Ti2V2CN (Imm2)

Ti2V2CN was built from Ti2Mo2CN (Imm2; itself made from Mo2N by substitution) by replacing Mo by V.

How was it computed?
r2SCAN: meta-GGA DFT, gave the structure
HSE06: hybrid DFT, relaxed for itself

Computing times, on virtual CPUs of a shared AMD EPYC server
Method | k-points | One run
r2SCAN | 11×11×11 | 96 s on 1 CPU
r2SCAN+SOC | 11×11×11 | 2.6 min on 2 CPUs
HSE06 | 9×9×9 | 70 s on 6 CPUs
One run is the wall time to compute the 6-atom cell from scratch, at fixed geometry with those k-points, plus any analysis of its bands, orbitals and charges, which differs between methods.

The formation energy's elemental references include diamond-cubic C. The plasma energy is the unscreened one, from the bands' slopes on the Fermi surface, which was sampled on a fine grid of its own, and not on the k-mesh. It is not the plasmon's energy, which is shifted by transitions between bands. Among metals that have been measured, Drude fits to optical data mostly come within 10% of such values for simple and noble metals. They are up to about 40% lower for transition metals and their compounds, and lower still for strongly correlated ones. The mean over directions is a root mean square. The resistivity is only the part that phonons cause in a perfect, ordered crystal, by the Boltzmann equation with harmonic phonons and no thermal expansion. In tests, half of 74 compounds measured 1.1 to 2 times r2SCAN's value, or 1.2 to 2.1 times PBEsol's, in part from their defects. A quarter measured more, carbides often several times as much, and a few about a third less than was computed. The mean over directions is the inverse of the mean conductivity, and is near a polycrystal's value. HSE06 tends to make a metal's bands too wide and its moments too large, so a GGA is often nearer to measurement.

Where are the atoms?
data_Ti2V2CN
_symmetry_space_group_name_H-M 'Imm2'
_symmetry_Int_Tables_number 44
_cell_length_a 3.91
_cell_length_b 4.28
_cell_length_c 8.599
_cell_angle_alpha 90
_cell_angle_beta 90
_cell_angle_gamma 90
loop_
_atom_site_label
_atom_site_fract_x
_atom_site_fract_y
_atom_site_fract_z
C1 0.5 0 0.2492
N1 0 0 0.501
Ti1 0.5 0 0.0106
Ti2 0 0 0.7365
V1 0 0 0.2743
V2 0.5 0 0.4784

What is known of its stability?
At 0 K, r2SCAN finds no imaginary vibration in a supercell of 384 atoms.

What does the calculation predict?
Property | Method and value
Formation energy (eV/atom) | r2SCAN gives −0.955, HSE06 gives −0.961
Volume per atom (Å³) | r2SCAN gives 11.99, HSE06 gives 11.77
Resistivity from phonons at 300 K (mean over directions), in μΩ cm | r2SCAN gives 33.3
Drude plasma energy (mean over directions), in eV | r2SCAN gives 3.22

It has no band gap in r2SCAN, and the states at the Fermi level are mainly V d and Ti d. It has none in HSE06 either.